Computed properties of Ti6Si2P (P-62m)

Ti6Si2P was built from Ti6Ga2P (P-62m) by replacing Ga by Si.

The geometry is from r2SCAN (our DFT code, 500 eV cutoff) under symmetry constraints. Values from PBEsol (our DFT code) follow a separate relaxation.

Computing times, on virtual CPUs of a shared AMD EPYC server
Method | k-points | One run
r2SCAN (our DFT code) | 6×6×10 | 46 s on 1 CPU
PBEsol (our DFT code) | 6×6×10 | 32 s on 1 CPU
MS2 (GPAW) | 6×6×10 | not given
MS-PBEl (VASP) | 6×6×10 | not given
HSE06 (our DFT code) | 6×6×10 | 68 s on 6 CPUs
HISS (our DFT code) | 6×6×10 | 72 s on 6 CPUs
One run is the wall time to compute the 9-atom cell from scratch, at fixed geometry with those k-points, plus any analysis of its bands, orbitals and charges, which differs between methods.

The formation energy's elemental references include orthorhombic P. The resistivity is only the part that phonons cause in a perfect, ordered crystal, by the Boltzmann equation with harmonic phonons and no thermal expansion. In tests, half of 74 compounds measured 1.1 to 2 times r2SCAN's value, or 1.2 to 2.1 times PBEsol's, in part from their defects. A quarter measured more, carbides often several times as much, and a few about a third less than was computed. The mean over directions is the inverse of the mean conductivity, and is near a polycrystal's value.

data_Ti6Si2P
_symmetry_space_group_name_H-M 'P-62m'
_symmetry_Int_Tables_number 189
_cell_length_a 6.778
_cell_length_b 6.778
_cell_length_c 3.458
_cell_angle_alpha 90
_cell_angle_beta 90
_cell_angle_gamma 120
loop_
_atom_site_label
_atom_site_fract_x
_atom_site_fract_y
_atom_site_fract_z
P1 0 0 0.5
Ti1 0 0.2543 0
Ti2 0 0.5987 0.5
Si1 0.3333 0.6667 0

At 0 K, r2SCAN finds no imaginary vibration in a supercell of 144 atoms.

Method | Formation energy (eV/atom) | Volume per atom (Å³) | Resistivity from phonons at 300 K (mean over directions), in μΩ cm | Bulk modulus (GPa)
r2SCAN | −0.908 | 15.29 | 29.1 | n/a
PBEsol | −0.921 | 14.95 | 28.6 | 158

It has no band gap in r2SCAN, and the states at the Fermi level are mainly Ti d. It has none in HSE06 or HISS either.